Relaxed structures from a DFT study of B on O's site in LiTaO3 (R3c)

They can include metastable forms and reference structures, such as a clean host or a free molecule. Learned potentials proposed many of the starting structures, and made any amorphous part.

A periodic cell (BLi16O47Ta16, charge -3), relaxed in r2SCAN:
80
Lattice="5.1374 -8.8982 0 -5.1374 -8.8982 0 -5.1374 -2.9661 -9.201" pbc="T T T"
Li -2.605 -7.477 -9.186
Li -5.125 -3.116 -9.153
Ta -5.163 -14.804 -8.464
Ta -7.648 -10.39 -8.511
Ta -5.073 -5.994 -8.465
Ta -2.391 -10.427 -8.239
O -1.854 -8.581 -7.789
O -1.496 -12.045 -7.717
O -4.147 -19.571 -7.594
O -4.458 -4.458 -7.564
O -4.113 -16.138 -7.534
O -1.627 -15.083 -7.523
O -4.459 -13.278 -7.502
O -6.662 -11.702 -7.51
O -7.031 -8.875 -7.495
O -4.084 -7.26 -7.455
O -6.717 -14.992 -7.427
O -4.107 -10.557 -7.412
Li -4.971 -17.857 -7.285
Li -2.536 -13.453 -6.886
Li -5.086 -8.856 -6.83
Li -2.663 -4.52 -6.798
Ta -2.568 -16.314 -6.183
Ta -5.147 -11.865 -6.157
Ta -0.134 -11.724 -6.231
Ta -2.361 -7.638 -6.126
B -1.143 -9.96 -5.77
O -3.542 -17.634 -5.233
O -3.207 -14.773 -5.227
O -1.05 -13.19 -5.204
O -6.148 -13.148 -5.189
O -5.794 -10.312 -5.205
O -3.671 -8.674 -5.159
O -6.078 -7.584 -5.18
O -3.147 -5.938 -5.2
O -3.595 -3.177 -5.207
O -3.555 -12.087 -5.126
O -0.86 -7.272 -5.006
Li -5.063 -5.921 -4.758
Li 2.464 -10.452 -4.512
Li -5.065 -14.686 -4.432
Li -2.787 -10.391 -4.424
Ta -0.151 -8.973 -4.163
Ta -2.514 -13.364 -3.877
Ta -2.629 -4.496 -3.924
Ta -5.185 -8.88 -3.846
O 0.969 -10.17 -2.961
O -1.989 -2.894 -2.976
O -1.677 -17.938 -2.883
O -4.192 -13.565 -2.9
O 0.873 -13.569 -2.915
O -1.911 -11.838 -2.881
O -4.172 -10.228 -2.899
O -1.692 -9.132 -2.914
O -4.491 -7.381 -2.858
O 0.617 -7.364 -2.898
O -1.601 -14.701 -2.84
O -1.604 -5.693 -2.836
Li 0.037 -11.827 -2.37
Li -2.521 -7.404 -2.312
Li -0.098 -3.019 -2.201
Li 2.468 -7.463 -2.121
Ta -0.007 -14.833 -1.56
Ta -2.551 -10.366 -1.587
Ta 2.527 -10.372 -1.601
Ta 0.095 -6.032 -1.608
O -0.927 -1.784 -0.704
O -0.627 -13.275 -0.616
O -3.525 -11.725 -0.614
O 1.549 -11.698 -0.626
O -0.919 -10.551 -0.58
O -3.219 -8.853 -0.635
O -0.998 -7.313 -0.621
O 1.664 -6.251 -0.559
O -3.484 -6.105 -0.579
O -0.578 -4.459 -0.598
O -0.924 -16.142 -0.493
O 2.002 -8.859 -0.54
Li 0.098 -8.88 -0.015
Li -2.494 -4.4 -0.019

A periodic cell (BLi16O47Ta16, charge -1), relaxed in r2SCAN:
80
Lattice="5.1374 -8.8982 0 -5.1374 -8.8982 0 -5.1374 -2.9661 -9.201" pbc="T T T"
Li 0.004 -11.847 -8.914
Ta -5.159 -14.802 -8.477
Ta -2.579 -10.386 -8.473
Ta -5.121 -5.91 -8.485
Ta -7.777 -10.354 -8.44
O -1.676 -15.154 -7.621
O -6.727 -11.715 -7.552
O -4.174 -16.147 -7.508
O -6.786 -15.009 -7.49
O -4.464 -13.295 -7.526
O -4.247 -10.56 -7.515
O -7.061 -8.879 -7.469
O -1.91 -8.836 -7.529
O -4.12 -7.265 -7.536
O -4.492 -4.432 -7.52
O -4.234 -19.499 -7.416
O -1.612 -11.635 -7.414
Li -2.528 -13.413 -7.093
Li -5.13 -17.78 -6.964
Li -5.148 -8.88 -6.886
Li -2.647 -4.387 -6.824
Ta -2.609 -16.324 -6.189
Ta -5.203 -11.865 -6.226
Ta -2.575 -7.411 -6.199
Ta -0.161 -11.975 -5.933
O -1.026 -13.663 -5.577
O -6.142 -13.221 -5.257
O -3.643 -8.711 -5.262
O -3.648 -17.693 -5.249
O -3.241 -14.811 -5.232
O -3.613 -12.101 -5.203
O -5.799 -10.349 -5.194
O -0.948 -7.761 -5.221
O -6.121 -7.656 -5.185
O -3.194 -5.92 -5.182
O -3.43 -3.216 -5.201
Li -2.87 -10.372 -4.863
Li 2.521 -10.411 -4.6
Li -5.096 -6.06 -4.575
Li -5.086 -14.764 -4.514
B -1.028 -11.339 -4.173
Ta -2.359 -13.272 -4.147
Ta -5.159 -8.892 -3.864
Ta -2.545 -4.407 -3.899
Ta 0.002 -8.906 -3.839
O -1.446 -14.551 -2.974
O -1.759 -11.6 -2.972
O -1.484 -5.757 -2.975
O -1.63 -17.954 -2.866
O -4.061 -13.587 -2.93
O -4.104 -10.211 -2.946
O -4.482 -7.354 -2.922
O 0.684 -7.412 -2.897
O -1.859 -2.894 -2.898
O 1.021 -13.537 -2.842
O 1.08 -10.173 -2.848
O -1.626 -9.012 -2.83
Li -5.017 -11.926 -2.36
Li -2.546 -16.219 -2.275
Li 0.178 -11.875 -2.158
Li -2.489 -7.311 -2.213
Ta -0.008 -14.814 -1.587
Ta 2.616 -10.375 -1.559
Ta 0.057 -5.856 -1.637
Ta -2.588 -10.287 -1.541
O -0.611 -4.343 -0.696
O -1.012 -16.124 -0.615
O -0.646 -13.254 -0.636
O -3.538 -11.69 -0.65
O 1.572 -11.688 -0.607
O -0.94 -10.533 -0.567
O 1.945 -8.862 -0.562
O -3.276 -8.805 -0.6
O -1.035 -7.165 -0.629
O -3.516 -6.1 -0.563
O 1.659 -6.136 -0.604
O -0.901 -1.629 -0.553
Li -2.569 -13.362 -0.015
Li -0.035 -8.787 -0.032
Li -2.51 -4.426 -0.007

A periodic cell (BLi16O47Ta16, charge +1), relaxed in r2SCAN:
80
Lattice="5.1374 -8.8982 0 -5.1374 -8.8982 0 -5.1374 -2.9661 -9.201" pbc="T T T"
Li -2.563 -16.3 -9.176
Li -10.239 -11.912 -9.192
Li -5.189 -11.895 -9.169
Ta -5.131 -14.816 -8.47
Ta -2.59 -10.571 -8.522
Ta -7.65 -10.383 -8.486
Ta -5.131 -6.018 -8.483
Li -4.987 -17.825 -8.01
O -4.158 -19.553 -7.558
O -1.588 -11.87 -7.613
O -4.432 -4.43 -7.616
O -4.098 -16.151 -7.537
O -6.767 -15.151 -7.496
O -1.604 -15.058 -7.47
O -4.503 -13.304 -7.481
O -6.665 -11.72 -7.515
O -4.178 -10.568 -7.451
O -7.039 -8.866 -7.476
O -4.041 -7.307 -7.534
Li -7.645 -13.373 -6.935
O -1.558 -9.275 -6.939
Li -2.578 -13.411 -6.848
Li -5.096 -8.881 -6.848
Ta 0.078 -12.011 -6.265
Ta -2.599 -16.337 -6.162
Ta -5.149 -11.849 -6.149
Ta -2.56 -7.345 -6.054
B -0.863 -9.916 -5.933
O -3.58 -17.633 -5.173
O -3.196 -14.764 -5.212
O -6.162 -13.179 -5.196
O -1.012 -13.139 -5.182
O -3.512 -12.048 -5.166
O -5.803 -10.325 -5.181
O -3.606 -8.702 -5.172
O -6.086 -7.611 -5.168
O -3.287 -5.835 -5.191
O -3.494 -3.124 -5.168
O -0.991 -7.38 -5.037
Li -0.064 -14.817 -4.573
Li 2.522 -10.367 -4.596
Li -5.092 -14.752 -4.513
Li -2.765 -10.356 -4.384
Ta -2.583 -13.325 -3.871
Ta -5.179 -8.883 -3.864
Ta -0.027 -8.867 -3.901
Ta -2.56 -4.432 -3.853
O -1.668 -17.963 -2.857
O -1.57 -14.663 -2.894
O -4.208 -13.528 -2.88
O 0.919 -13.521 -2.871
O -1.916 -11.807 -2.906
O -4.154 -10.209 -2.904
O 0.972 -10.226 -2.939
O -1.663 -9.156 -2.948
O -4.494 -7.366 -2.867
O 0.65 -7.288 -2.919
O -1.904 -2.891 -2.911
O -1.593 -5.718 -2.84
Li -2.594 -16.288 -2.362
Li -0.013 -11.826 -2.277
Li -2.541 -7.44 -2.295
Li 0.012 -2.96 -2.237
Ta 0.004 -14.815 -1.621
Ta -2.581 -10.383 -1.568
Ta 2.57 -10.428 -1.612
Ta 0.053 -5.957 -1.563
O -3.585 -11.713 -0.641
O 1.541 -11.705 -0.618
O -0.945 -10.603 -0.573
O 1.885 -8.868 -0.6
O -3.185 -8.829 -0.647
O -0.984 -7.277 -0.62
O -0.641 -4.419 -0.592
O -0.959 -1.734 -0.612
O -0.98 -16.066 -0.473
O -0.646 -13.341 -0.541
O -3.546 -6.11 -0.513
O 1.671 -6.127 -0.519
Li -2.59 -13.278 -0.047

A periodic cell (BLi16O47Ta16, charge +3), relaxed in r2SCAN:
80
Lattice="5.1374 -8.8982 0 -5.1374 -8.8982 0 -5.1374 -2.9661 -9.201" pbc="T T T"
Li -5.084 -11.907 -9.141
Li -2.555 -7.458 -9.138
Ta -5.179 -14.793 -8.46
Ta -7.557 -10.343 -8.545
Ta -5.118 -5.975 -8.523
Ta -2.622 -10.384 -8.445
Li -5.219 -17.671 -8.079
O -4.455 -4.348 -7.569
O -4.125 -16.132 -7.525
O -6.778 -15.036 -7.453
O -1.64 -14.94 -7.456
O -4.517 -13.269 -7.505
O -6.753 -11.695 -7.459
O -4.241 -10.591 -7.471
O -7.026 -8.813 -7.54
O -1.966 -8.811 -7.545
O -4.164 -7.219 -7.463
O -4.163 -19.237 -7.257
O -1.559 -11.602 -7.334
Li -2.659 -13.256 -6.859
Li -5.128 -8.902 -6.815
Li -2.533 -4.47 -6.837
Ta -2.521 -16.193 -6.286
Ta 0.002 -12.096 -6.215
Ta -5.178 -11.879 -6.145
Ta -2.564 -7.452 -6.146
B 0.759 -9.863 -5.974
O -3.603 -17.805 -5.356
O -3.245 -14.827 -5.169
O -6.157 -13.205 -5.174
O -3.512 -12.111 -5.183
O -5.795 -10.349 -5.168
O -3.61 -8.746 -5.197
O -6.127 -7.641 -5.191
O -3.213 -5.911 -5.178
O -3.503 -3.215 -5.186
O -1.01 -13.212 -5.126
O -0.939 -7.7 -5.149
Li -5.168 -14.855 -4.671
Li -5.125 -6.003 -4.537
Li -2.826 -10.407 -4.442
Li -2.491 -1.613 -4.404
Ta -5.201 -8.9 -3.867
Ta -2.585 -4.493 -3.85
Ta -2.62 -13.356 -3.827
Ta -0.023 -8.849 -3.782
O -1.688 -18.012 -2.891
O -1.623 -14.684 -2.855
O 0.904 -13.562 -2.869
O -4.267 -13.532 -2.861
O -1.961 -11.824 -2.895
O -4.155 -10.195 -2.875
O 0.973 -10.229 -2.912
O -1.67 -9.166 -2.947
O -4.525 -7.364 -2.909
O 0.685 -7.373 -2.895
O -1.586 -5.81 -2.856
O -1.954 -2.932 -2.898
Li -5.189 -11.807 -2.353
Li -2.629 -7.44 -2.362
Li -0.015 -11.861 -2.264
Li 2.562 -7.442 -2.207
Ta -0.04 -14.844 -1.616
Ta 2.542 -10.412 -1.55
Ta 0.005 -5.882 -1.579
Ta -2.602 -10.389 -1.537
O -3.576 -11.736 -0.585
O 1.53 -11.707 -0.601
O -0.944 -10.589 -0.599
O 1.954 -8.863 -0.558
O -3.223 -8.849 -0.566
O -0.971 -7.29 -0.598
O 1.615 -6.157 -0.589
O -0.933 -1.718 -0.611
O -0.984 -16.136 -0.513
O -0.636 -13.358 -0.518
O -3.567 -6.175 -0.518
O -0.687 -4.426 -0.545
Li -5.161 -8.933 -0.197
Li 2.475 -13.357 -0.067

A periodic cell (BLi16O47Ta16, charge -2, atomic moments summing to 0.7 μB), relaxed in r2SCAN:
80
Lattice="5.1374 -8.8982 0 -5.1374 -8.8982 0 -5.1374 -2.9661 -9.201" pbc="T T T"
Li 0.013 -11.869 -8.886
Ta -5.137 -14.825 -8.481
Ta -2.583 -10.37 -8.533
Ta -5.121 -5.914 -8.487
Ta -7.771 -10.322 -8.442
O -1.663 -15.12 -7.594
O -4.16 -16.149 -7.492
O -6.774 -15.016 -7.48
O -4.479 -13.295 -7.529
O -6.733 -11.705 -7.528
O -4.202 -10.549 -7.459
O -7.04 -8.853 -7.473
O -1.925 -8.862 -7.483
O -4.115 -7.253 -7.51
O -4.526 -4.406 -7.498
O -4.219 -19.467 -7.397
O -1.628 -11.579 -7.355
Li -2.513 -13.402 -7.027
Li -5.135 -17.765 -6.927
Li -5.135 -8.858 -6.881
Li -2.698 -4.385 -6.834
Ta -2.586 -16.33 -6.151
Ta -5.229 -11.89 -6.233
Ta -2.565 -7.388 -6.186
Ta -0.144 -11.859 -5.915
Li -2.696 -10.43 -5.708
O -1.001 -13.58 -5.49
O -3.576 -12.109 -5.265
O -3.607 -8.741 -5.25
O -3.584 -17.646 -5.207
O -3.223 -14.791 -5.221
O -6.132 -13.229 -5.225
O -5.784 -10.366 -5.178
O -6.082 -7.661 -5.182
O -0.952 -7.738 -5.222
O -3.206 -5.901 -5.17
O -3.436 -3.188 -5.175
Li 2.55 -10.37 -4.567
Li -5.111 -6.048 -4.605
Li 0.076 -6.034 -4.506
Ta -2.398 -13.233 -4.117
B -1.121 -11.201 -4.147
Ta -0.115 -9.157 -3.969
Ta -5.092 -8.94 -3.862
Ta -2.554 -4.4 -3.878
O -1.478 -14.566 -2.957
O -1.604 -17.96 -2.876
O -4.069 -13.572 -2.938
O -1.818 -11.631 -2.942
O -4.472 -7.354 -2.92
O 0.593 -7.4 -2.898
O -1.546 -5.74 -2.92
O -1.844 -2.903 -2.882
O 0.986 -13.51 -2.845
O -4.166 -10.227 -2.833
O 1.117 -10.163 -2.826
O -1.678 -9.013 -2.747
Li -2.62 -16.271 -2.514
Li -5.013 -11.968 -2.239
Li 0.144 -11.821 -2.168
Li -2.5 -7.321 -2.221
Ta 0.072 -5.949 -1.693
Ta -0.022 -14.821 -1.607
Ta 2.624 -10.371 -1.574
Ta -2.592 -10.249 -1.525
O -0.572 -4.359 -0.686
O -0.978 -16.138 -0.586
O -0.65 -13.277 -0.615
O -3.526 -11.689 -0.608
O 1.583 -11.691 -0.598
O -0.932 -10.56 -0.566
O -1.034 -7.17 -0.583
O -3.519 -6.094 -0.565
O 1.677 -6.128 -0.597
O 1.941 -8.873 -0.539
O -3.299 -8.796 -0.54
O -0.898 -1.62 -0.542
Li -0.04 -8.833 -0.112
Li -2.449 -4.428 -0.001
Li 2.537 -4.433 -0.011

A periodic cell (BLi16O47Ta16, atomic moments summing to 0.7 μB), relaxed in r2SCAN:
80
Lattice="5.1374 -8.8982 0 -5.1374 -8.8982 0 -5.1374 -2.9661 -9.201" pbc="T T T"
Li -0.005 -11.851 -8.97
Ta -5.155 -14.812 -8.468
Ta -2.583 -10.373 -8.472
Ta -5.123 -5.925 -8.494
Ta -7.764 -10.356 -8.429
O -1.672 -15.157 -7.622
O -4.166 -16.153 -7.51
O -6.782 -15.011 -7.487
O -4.472 -13.293 -7.529
O -6.714 -11.716 -7.541
O -4.224 -10.557 -7.496
O -7.052 -8.883 -7.463
O -1.905 -8.843 -7.52
O -4.114 -7.262 -7.54
O -4.494 -4.432 -7.522
O -4.227 -19.514 -7.415
O -1.588 -11.648 -7.424
Li -2.529 -13.415 -7.104
Li -5.127 -17.775 -6.951
Li -5.13 -8.878 -6.869
Li -2.633 -4.408 -6.836
Ta -2.598 -16.337 -6.192
Ta -5.19 -11.868 -6.22
Ta -2.575 -7.409 -6.199
Ta -0.135 -11.998 -6.009
O -1.015 -13.681 -5.556
O -3.655 -8.69 -5.257
O -3.643 -17.693 -5.247
O -3.259 -14.821 -5.234
O -6.139 -13.196 -5.235
O -3.552 -12.095 -5.226
O -5.78 -10.354 -5.187
O -0.947 -7.775 -5.219
O -6.124 -7.659 -5.175
O -3.176 -5.907 -5.186
O -3.484 -3.22 -5.19
Li -2.925 -10.334 -4.809
Li 2.523 -10.413 -4.6
Li -5.076 -6.067 -4.58
Li -5.1 -14.756 -4.511
B -1.034 -11.321 -4.194
Ta -2.397 -13.343 -4.138
Ta -5.17 -8.888 -3.857
Ta -2.546 -4.417 -3.876
Ta 0.023 -8.875 -3.826
O -1.462 -14.566 -2.959
O -1.73 -11.619 -3.03
O -4.084 -10.213 -2.958
O -1.488 -5.76 -2.963
O -1.642 -17.958 -2.869
O -4.064 -13.593 -2.948
O 1.052 -10.202 -2.873
O -4.482 -7.356 -2.914
O 0.699 -7.397 -2.885
O -1.872 -2.893 -2.904
O 1.003 -13.535 -2.845
O -1.618 -9.02 -2.831
Li -5.02 -11.924 -2.369
Li -2.533 -16.232 -2.257
Li -2.499 -7.319 -2.225
Li 0.178 -11.874 -2.092
Ta 0 -14.819 -1.572
Ta 2.608 -10.372 -1.558
Ta 0.053 -5.869 -1.617
Ta -2.587 -10.28 -1.54
O -3.542 -11.689 -0.661
O -0.61 -4.345 -0.699
O -1.002 -16.132 -0.607
O -0.641 -13.261 -0.631
O 1.573 -11.686 -0.605
O -0.939 -10.562 -0.594
O 1.942 -8.857 -0.568
O -3.263 -8.811 -0.592
O -1.022 -7.172 -0.62
O -3.509 -6.113 -0.558
O 1.671 -6.135 -0.602
O -0.909 -1.632 -0.559
Li -2.568 -13.344 -0.022
Li -0.028 -8.821 -0.03
Li -2.518 -4.419 -0.005

A periodic cell (BLi16O47Ta16, charge +2, atomic moments summing to 0.7 μB), relaxed in r2SCAN:
80
Lattice="5.1374 -8.8982 0 -5.1374 -8.8982 0 -5.1374 -2.9661 -9.201" pbc="T T T"
Li -5.143 -11.832 -9.183
Li 0.005 -11.806 -9.092
Ta -7.701 -10.369 -8.454
Ta -2.588 -10.374 -8.475
Ta -5.103 -5.934 -8.476
Ta -5.162 -14.8 -8.449
O -4.207 -19.476 -7.463
O -4.122 -16.131 -7.53
O -6.796 -15.03 -7.506
O -1.628 -15.05 -7.511
O -4.469 -13.293 -7.514
O -6.691 -11.705 -7.532
O -4.226 -10.587 -7.52
O -7.046 -8.851 -7.482
O -1.921 -8.851 -7.509
O -4.14 -7.291 -7.533
O -4.473 -4.448 -7.485
O -1.559 -11.631 -7.435
Li -5.122 -17.741 -7.076
Li -2.525 -13.323 -6.938
Li -5.142 -8.939 -6.87
Li -2.554 -4.426 -6.851
Ta -2.558 -16.331 -6.221
Ta -5.137 -11.862 -6.185
Ta -2.641 -7.426 -6.216
Ta 0.016 -11.897 -6.137
O -1.051 -13.312 -5.316
O -3.409 -3.207 -5.266
O -3.631 -17.654 -5.236
O -3.263 -14.811 -5.193
O -6.125 -13.183 -5.221
O -3.496 -12.065 -5.198
O -5.787 -10.333 -5.222
O -3.626 -8.726 -5.222
O -6.103 -7.628 -5.177
O -0.934 -7.64 -5.246
O -3.198 -5.91 -5.201
Li -5.186 -14.735 -4.609
Li -7.718 -10.397 -4.633
Li -2.751 -10.352 -4.576
Li -5.122 -5.953 -4.553
Ta -2.567 -13.441 -3.998
B -0.486 -11.112 -3.982
Ta -5.19 -8.912 -3.876
Ta -0.025 -8.69 -3.935
Ta -2.568 -4.443 -3.893
O -1.558 -11.693 -3.21
O 0.578 -10.488 -3.197
O -1.746 -18.045 -2.955
O -4.097 -10.236 -2.958
O -1.486 -5.749 -2.953
O -1.552 -14.635 -2.906
O 0.954 -13.598 -2.9
O -4.129 -13.513 -2.875
O -1.666 -9.013 -2.925
O -4.53 -7.406 -2.894
O -1.967 -2.892 -2.909
O 0.714 -7.376 -2.847
Li -5.084 -11.864 -2.337
Li -2.57 -7.33 -2.28
Li 2.602 -7.411 -2.216
Li 0.106 -12.037 -1.984
Ta -0.002 -14.858 -1.567
Ta -2.562 -10.283 -1.584
Ta 2.645 -10.399 -1.53
Ta 0.003 -5.878 -1.548
O -3.564 -11.668 -0.667
O -1.019 -16.171 -0.613
O -0.622 -13.298 -0.615
O 1.544 -11.682 -0.645
O -0.938 -10.593 -0.622
O 1.909 -8.862 -0.643
O -3.218 -8.843 -0.601
O -1.01 -7.209 -0.606
O -3.5 -6.151 -0.589
O 1.648 -6.114 -0.587
O -0.667 -4.36 -0.624
O -0.92 -1.631 -0.571
Li -2.539 -13.335 -0.041
Li 2.539 -13.328 -0.013

A periodic cell (BLi16O47Ta16, charge +5), relaxed in r2SCAN:
80
Lattice="5.1374 -8.8982 0 -5.1374 -8.8982 0 -5.1374 -2.9661 -9.201" pbc="T T T"
Li -2.603 -16.326 -9.107
Li -5.229 -11.876 -9.087
Ta -2.728 -10.407 -8.762
Ta -5.247 -5.889 -8.577
Ta -5.106 -14.796 -8.412
Ta -7.694 -10.375 -8.419
Li -5.02 -17.753 -7.996
O -4.102 -16.131 -7.476
O -1.626 -14.989 -7.459
O -6.671 -11.68 -7.463
O -4.19 -10.559 -7.502
O -4.277 -7.322 -7.505
O -4.179 -19.463 -7.39
O -4.467 -13.279 -7.434
O -7.081 -8.831 -7.432
O -4.378 -4.495 -7.413
O -6.705 -15.139 -7.307
O -1.594 -11.266 -7.162
O -1.789 -8.93 -7.148
Li -7.484 -13.364 -6.895
Li -5.247 -8.992 -6.921
Li -2.582 -13.364 -6.732
B -1.44 -10.058 -6.462
Ta 0.225 -12.036 -6.252
Ta -2.88 -7.313 -6.322
Ta -2.593 -16.293 -6.15
Ta -5.081 -11.818 -6.159
O -0.807 -10.145 -5.253
O -3.168 -14.73 -5.17
O -6.139 -13.131 -5.165
O -0.971 -13.094 -5.195
O -5.738 -10.273 -5.2
O -3.231 -5.866 -5.164
O -3.642 -17.543 -5.086
O -3.484 -12.003 -5.118
O -3.487 -8.666 -5.101
O -6.101 -7.584 -5.103
O -3.458 -3.086 -5.091
Li -7.632 -10.298 -4.742
Li -0.06 -14.781 -4.531
Li -4.976 -14.56 -4.462
Li -2.669 -10.324 -4.269
Ta -2.519 -13.268 -3.863
Ta -5.132 -8.88 -3.883
Ta -2.527 -4.443 -3.857
Ta 0.097 -9.013 -3.719
Li -2.542 -16.266 -2.92
O -1.532 -14.604 -2.873
O -4.17 -13.572 -2.876
O 0.969 -13.535 -2.854
O -1.622 -9.089 -2.888
O 0.594 -7.376 -2.908
O -1.553 -5.801 -2.911
O -1.638 -18.018 -2.847
O -1.911 -11.784 -2.813
O 0.99 -10.322 -2.818
O -4.13 -10.159 -2.825
O -4.524 -7.404 -2.759
O -1.854 -2.951 -2.81
Li -5.021 -11.865 -2.458
Li -2.575 -7.454 -2.257
Li -0.023 -11.917 -2.152
Ta 0.04 -14.778 -1.598
Ta 2.627 -10.478 -1.588
Ta -0.072 -5.911 -1.585
Ta -2.554 -10.342 -1.496
Li -5.099 -8.771 -0.859
Li -2.538 -13.262 -0.615
O -3.595 -11.663 -0.564
O 1.869 -8.884 -0.582
O -3.181 -8.79 -0.582
O 1.623 -6.03 -0.551
O -0.684 -4.354 -0.608
O -0.61 -13.284 -0.524
O 1.59 -11.676 -0.534
O -0.944 -10.582 -0.482
O -0.985 -7.204 -0.549
O -3.552 -6.104 -0.46
O -0.931 -1.543 -0.487
O -0.991 -16.047 -0.448

A periodic cell (BLi16O47Ta16, charge +4, atomic moments summing to 0.5 μB), relaxed in r2SCAN:
80
Lattice="5.1374 -8.8982 0 -5.1374 -8.8982 0 -5.1374 -2.9661 -9.201" pbc="T T T"
Li -2.604 -16.292 -9.132
Li -5.224 -11.874 -9.081
Ta -2.731 -10.38 -8.754
Ta -5.188 -5.939 -8.522
Ta -5.108 -14.788 -8.42
Ta -7.694 -10.367 -8.414
Li -5.034 -17.746 -7.977
O -4.075 -16.123 -7.505
O -6.674 -11.686 -7.463
O -4.2 -10.556 -7.496
O -4.155 -7.303 -7.49
O -4.172 -19.461 -7.384
O -1.603 -14.991 -7.449
O -4.465 -13.276 -7.434
O -7.044 -8.833 -7.436
O -4.377 -4.478 -7.418
O -6.684 -15.106 -7.308
O -1.599 -11.339 -7.197
O -1.816 -9.014 -7.189
Li -7.495 -13.359 -6.892
Li -5.175 -8.935 -6.903
Li -2.572 -13.356 -6.757
B -1.453 -10.128 -6.49
Ta -2.582 -16.304 -6.162
Ta 0.221 -12.035 -6.226
Ta -5.097 -11.81 -6.152
Ta -2.747 -7.311 -6.205
O -0.813 -10.234 -5.285
O -3.162 -14.735 -5.168
O -6.137 -13.138 -5.159
O -0.961 -13.113 -5.18
O -5.769 -10.288 -5.177
O -3.612 -17.538 -5.107
O -3.482 -11.997 -5.126
O -3.535 -8.692 -5.102
O -6.106 -7.579 -5.086
O -3.228 -5.859 -5.127
O -3.447 -3.092 -5.091
Li -2.545 -19.188 -4.642
Li -0.051 -14.784 -4.536
Li -5.015 -14.658 -4.514
Li -2.669 -10.33 -4.275
Ta -2.546 -13.27 -3.867
Ta -5.127 -8.884 -3.878
Ta 0.023 -8.913 -3.791
Ta -2.517 -4.42 -3.833
Li -2.546 -16.266 -3.04
O -1.55 -14.597 -2.857
O -4.184 -13.553 -2.867
O 1.008 -10.255 -2.915
O -1.643 -9.095 -2.882
O 0.588 -7.334 -2.931
O -1.581 -5.783 -2.864
O -1.632 -17.991 -2.825
O 0.964 -13.524 -2.842
O -1.918 -11.792 -2.81
O -4.137 -10.165 -2.815
O -4.522 -7.395 -2.762
O -1.855 -2.931 -2.819
Li -5.051 -11.843 -2.347
Li -2.581 -7.451 -2.254
Li 0.009 -11.856 -2.204
Ta 0.031 -14.775 -1.596
Ta 2.599 -10.436 -1.596
Ta -0.08 -5.907 -1.58
Ta -2.557 -10.34 -1.496
Li -5.123 -8.806 -0.815
Li -2.538 -13.265 -0.683
O -3.589 -11.669 -0.575
O 1.555 -11.668 -0.58
O 1.86 -8.881 -0.56
O -3.189 -8.794 -0.571
O -0.985 -7.222 -0.554
O 1.622 -6.021 -0.559
O -0.678 -4.377 -0.584
O -0.992 -16.058 -0.452
O -0.624 -13.301 -0.503
O -0.943 -10.572 -0.49
O -3.553 -6.103 -0.456
O -0.94 -1.628 -0.515

A periodic cell (BLi16O47Ta16, charge +1), relaxed in r2SCAN:
80
Lattice="5.1374 -8.8982 0 -5.1374 -8.8982 0 -5.1374 -2.9661 -9.201" pbc="T T T"
Li -5.151 -11.818 -9.185
Li -0.013 -11.831 -9.062
Ta -5.165 -14.8 -8.455
Ta -2.578 -10.384 -8.464
Ta -5.125 -5.911 -8.494
Ta -7.717 -10.371 -8.449
O -4.139 -16.132 -7.528
O -1.654 -15.052 -7.523
O -6.805 -15.021 -7.518
O -4.462 -13.296 -7.521
O -6.687 -11.706 -7.536
O -4.228 -10.586 -7.524
O -7.05 -8.846 -7.48
O -1.918 -8.839 -7.519
O -4.15 -7.284 -7.542
O -4.499 -4.465 -7.468
O -4.198 -19.464 -7.449
O -1.559 -11.602 -7.398
Li -5.128 -17.742 -7.031
Li -2.497 -13.31 -6.934
Li -5.148 -8.931 -6.898
Li -2.582 -4.418 -6.862
Ta -2.565 -16.322 -6.222
Ta -5.14 -11.866 -6.189
Ta -2.656 -7.426 -6.236
Ta 0.032 -11.858 -6.056
O -1.067 -13.32 -5.313
O -0.943 -7.629 -5.265
O -3.332 -3.215 -5.301
O -3.644 -17.645 -5.248
O -3.263 -14.807 -5.18
O -6.093 -13.206 -5.224
O -3.494 -12.051 -5.199
O -5.795 -10.34 -5.226
O -3.632 -8.733 -5.232
O -6.106 -7.624 -5.182
O -3.2 -5.914 -5.208
Li -5.17 -14.747 -4.593
Li 2.543 -10.385 -4.63
Li -2.701 -10.346 -4.559
Li -5.126 -5.941 -4.565
Ta -2.551 -13.413 -4
B -0.402 -11.087 -4.006
Ta -0.064 -8.719 -3.968
Ta -5.188 -8.917 -3.883
Ta -2.552 -4.447 -3.905
O -1.549 -11.648 -3.214
O 0.685 -10.461 -3.14
O -1.748 -18.044 -2.967
O -4.114 -10.238 -2.954
O -1.474 -5.765 -2.968
O -1.55 -14.63 -2.902
O 0.972 -13.613 -2.904
O -4.123 -13.518 -2.87
O -1.696 -8.994 -2.914
O -4.533 -7.411 -2.896
O -1.934 -2.918 -2.91
O 0.708 -7.435 -2.786
Li -5.098 -11.873 -2.304
Li -2.567 -7.318 -2.266
Li 2.592 -7.412 -2.211
Li 0.089 -12.049 -2.024
Ta -0.007 -14.861 -1.569
Ta 2.581 -10.403 -1.577
Ta -2.557 -10.278 -1.597
Ta 0.021 -5.906 -1.559
O -3.576 -11.659 -0.671
O 1.525 -11.7 -0.655
O -1.01 -16.182 -0.61
O -0.635 -13.299 -0.625
O -0.943 -10.584 -0.618
O 1.919 -8.87 -0.625
O -3.225 -8.841 -0.597
O -1.018 -7.208 -0.599
O -3.502 -6.144 -0.59
O 1.664 -6.116 -0.584
O -0.655 -4.39 -0.616
O -0.969 -1.662 -0.598
Li -2.565 -13.333 -0.039
Li 2.56 -13.33 -0.016
